Relaxed structures: Zr3Hg

One point defect at a time was put into Zr3Hg: Zr vacancy; Zr-on-Hg antisite; N interstitial. The perfect cell has 32 atoms. Its lattice was held, and the atoms relaxed.

A neutral Zr vacancy in Zr3Hg (Pm-3n), 32-atom cell, relaxed in PBEsol (Quantum ESPRESSO):
{"group": "I-4m2", "cell": {"a": 11.035, "c": 11.035}, "sites": [["Hg", "8i", 0, 0.2491, 0.8744], ["Hg", "8i", 0, 0.2513, 0.3763], ["Zr", "2a", 0, 0, 0], ["Zr", "2b", 0, 0, 0.5], ["Zr", "2c", 0, 0.5, 0.25], ["Zr", "4e", 0, 0, 0.2497], ["Zr", "4f", 0, 0.5, 0.5201], ["Zr", "16j", 0.1248, 0.2486, 0.6269], ["Zr", "16j", 0.1254, 0.2536, 0.1245]]}

A neutral Zr-on-Hg antisite in Zr3Hg (Pm-3n), 32-atom cell, relaxed in PBEsol (Quantum ESPRESSO):
{"group": "Im-3", "cell": {"a": 11.035}, "sites": [["Hg", "6b", 0, 0, 0.5], ["Hg", "8c", 0.25, 0.25, 0.25], ["Zr", "2a", 0, 0, 0], ["Zr", "24g", 0, 0.2484, 0.1278], ["Zr", "24g", 0, 0.2516, 0.3765]]}

A neutral N interstitial in Zr3Hg (Pm-3n), 32-atom cell, relaxed in PBEsol (Quantum ESPRESSO):
{"group": "I-4m2", "cell": {"a": 11.035, "c": 11.035}, "sites": [["Hg", "8i", 0, 0.2444, 0.8777], ["Hg", "8i", 0, 0.2498, 0.3742], ["N", "2d", 0, 0.5, 0.75], ["Zr", "8g", 0.2493, 0.2493, 0], ["Zr", "8h", 0.2488, 0.2512, 0.25], ["Zr", "8i", 0, 0.1215, 0.627], ["Zr", "8i", 0, 0.1257, 0.1258], ["Zr", "8i", 0, 0.3658, 0.6224], ["Zr", "8i", 0, 0.3753, 0.1229]]}
